Crystal record: Ca3CuN2O (P4/mmm)

The starting structure is a calculated one, made by putting other elements into a structure from the Materials Project or the Crystallography Open Database and relaxing it with the learned potential PET-OMat.

Our DFT code relaxed the cell in r2SCAN, with our DFT code's soft PAW datasets, plane waves to 500 eV, Gaussian smearing of 0.1 eV. A copy was also relaxed with the hybrid HSE06 (our DFT code), PBEsol (our DFT code) and the machine-learned potential SevenNet-l3i5.

Computing times, on virtual CPUs of a shared AMD EPYC server
Method | k-points | One run
r2SCAN (our DFT code) | 11×11×5 | 54 s on 1 CPU
r2SCAN (VASP) | 11×11×5 | not given
PBEsol (our DFT code) | 11×11×5 | 29 s on 1 CPU
v2-sregTM (VASP) | 11×11×5 | not given
r2SCAN+D3(BJ) (our DFT code) | 11×11×5 | 32 s on 1 CPU
HSE06 (our DFT code) | 9×9×4 | 1.7 min on 4 CPUs
HSE12s (our DFT code) | 9×9×4 | 2 min on 4 CPUs
SevenNet-l3i5 | n/a | under 1 s on 1 CPU
One run is the wall time to compute the 7-atom cell from scratch, at fixed geometry with those k-points, plus any analysis of its bands, orbitals and charges, which differs between methods.

HSE06 tends to make a metal's bands too wide and its moments too large, so a GGA is often nearer to measurement. The density of states is a broadened average over interpolated bands, and can be 20% or more from the value at the Fermi level itself. The k-mesh alone can make changes of about 3% in the density of states, so its trend here is hardly resolved.

Property | r2SCAN | HSE06 | PBEsol | SevenNet-l3i5
Formation energy (eV/atom) | −1.413 | −1.153 | −1.327 | −1.249
Volume per atom (Å³) | 14.86 | 14.95 | 14.55 | 15.39
Bulk modulus (GPa) | n/a | 96 | 99 | 77
Density of states at E_F (states/eV per atom) | 0.54 | 0.39 | 0.53 | n/a
Shear modulus (GPa) | n/a | 46 | 56 | 40
Debye temperature from elasticity (K) | n/a | 482 | 526 | 451
Highest phonon at Γ (cm⁻¹) | n/a | 680 | 687 | 672

It has no band gap in r2SCAN, and the states at the Fermi level are mainly N p and Cu d. It has none in HSE06 or HSE12s either.

At 0 K, PBEsol finds no imaginary vibration at the zone centre.

The crystal is tetragonal (P4/mmm). Its primitive cell in POSCAR format:
Ca3CuN2O
1.0
0 2.4689 -2.4689
0 2.4689 2.4689
8.5303 0 0
N O Ca Cu
2 1 3 1
Direct
0 0 0.2897
0 0 0.7103
0.5 0.5 0
0 0 0
0.5 0.5 0.2734
0.5 0.5 0.7266
0 0 0.5